Relaxed structures: Mg4AlNbO8

One point defect at a time was put into Mg4AlNbO8: Mg vacancy; Mg interstitial; H interstitial. The perfect cell has 28 atoms. Its lattice was held, and the atoms relaxed.

A neutral Mg vacancy in Mg4AlNbO8 (I-4), 28-atom cell, spin-polarized, relaxed in PBE (VASP):
27
Lattice="-6.9427 0 0 0 0 7.2102 0 7.2102 0" pbc="T T T"
Nb -3.487 7.174 0.032
O -2.432 1.512 0.101
O -6.239 2.128 0.16
Mg -0.762 5.456 1.015
O -4.375 3.5 1.422
O -4.463 0.054 1.537
Mg -6.141 1.019 1.77
Mg -2.679 2.556 1.802
O -0.788 7.141 2.008
O -1.129 3.78 2.051
O -5.94 2.095 3.446
Al -1.642 0.124 3.534
O -2.675 1.553 3.474
Nb -0.088 3.634 3.615
O -6.045 5.125 3.739
O -2.246 5.76 4.086
Mg -4.281 1.818 4.556
O -0.667 0.189 5.047
O -1.044 3.406 5.22
Mg -6.089 6.188 5.378
Mg -2.686 4.491 5.497
O -4.508 0.143 5.672
O -4.292 3.441 5.655
Mg -0.813 1.745 6.24
O -6.181 5.148 7.032
Al -5.311 3.608 7.088
O -2.478 5.577 7.16

A neutral H interstitial in Mg4AlNbO8 (I-4), 28-atom cell, spin-polarized, relaxed in PBE (VASP):
29
Lattice="-6.9427 0 0 0 0 7.2102 0 7.2102 0" pbc="T T T"
O -2.468 1.636 0.091
O -6.086 2.141 0.141
Mg -0.772 5.508 0.96
O -4.21 3.846 1.501
O -4.485 7.136 1.553
Mg -6.168 1.044 1.756
Mg -2.664 2.72 1.824
O -0.967 3.766 1.899
O -0.854 7.178 1.994
Mg -4.306 5.43 2.64
O -2.746 1.613 3.446
Al -1.834 0.091 3.471
O -6.073 1.932 3.557
Nb -0.025 3.706 3.561
O -6.021 5.365 3.662
O -2.719 5.801 3.757
H -6.912 0.986 4.36
Mg -4.315 1.958 4.566
O -0.619 0.393 4.935
O -0.942 3.608 5.249
Mg -2.651 4.638 5.335
Mg -6.105 6.211 5.428
O -4.526 0.231 5.643
O -4.249 3.579 5.67
Mg -0.769 1.972 6.32
O -2.375 5.834 6.953
O -6.122 5.228 7.085
Nb -3.502 0.09 7.191
Al -5.182 3.694 7.209
